Relaxed structures: SnSi4CGe4

Hydrostatic pressure was applied to SnSi4CGe4. The atoms and the lattice relaxed at each pressure.

SnSi4CGe4 (R3m), at 1 GPa, relaxed in PBEsol (VASP):
{"group": "R3m", "cell": {"a": 3.816, "c": 47.634}, "sites": [["C", "3a", 0, 0, 0.4543], ["Ge", "3a", 0, 0, 0.0492], ["Ge", "3a", 0, 0, 0.248], ["Ge", "3a", 0, 0, 0.6489], ["Ge", "3a", 0, 0, 0.8472], ["Si", "3a", 0, 0, 0.1979], ["Si", "3a", 0, 0, 0.5988], ["Si", "3a", 0, 0, 0.7973], ["Si", "3a", 0, 0, 0.9999], ["Sn", "3a", 0, 0, 0.4084]]}

SnSi4CGe4 (R3m), at 2 GPa, relaxed in PBEsol (VASP):
{"group": "R3m", "cell": {"a": 3.799, "c": 47.495}, "sites": [["C", "3a", 0, 0, 0.5456], ["Ge", "3a", 0, 0, 0.1528], ["Ge", "3a", 0, 0, 0.3511], ["Ge", "3a", 0, 0, 0.752], ["Ge", "3a", 0, 0, 0.9508], ["Si", "3a", 0, 0, 0.0002], ["Si", "3a", 0, 0, 0.2027], ["Si", "3a", 0, 0, 0.4012], ["Si", "3a", 0, 0, 0.8021], ["Sn", "3a", 0, 0, 0.5915]]}

SnSi4CGe4 (R3m), at 4 GPa, relaxed in PBEsol (VASP):
{"group": "R3m", "cell": {"a": 3.768, "c": 47.242}, "sites": [["C", "3a", 0, 0, 0.4547], ["Ge", "3a", 0, 0, 0.0491], ["Ge", "3a", 0, 0, 0.2479], ["Ge", "3a", 0, 0, 0.6488], ["Ge", "3a", 0, 0, 0.8471], ["Si", "3a", 0, 0, 0.1979], ["Si", "3a", 0, 0, 0.5988], ["Si", "3a", 0, 0, 0.7973], ["Si", "3a", 0, 0, 0.9998], ["Sn", "3a", 0, 0, 0.4087]]}
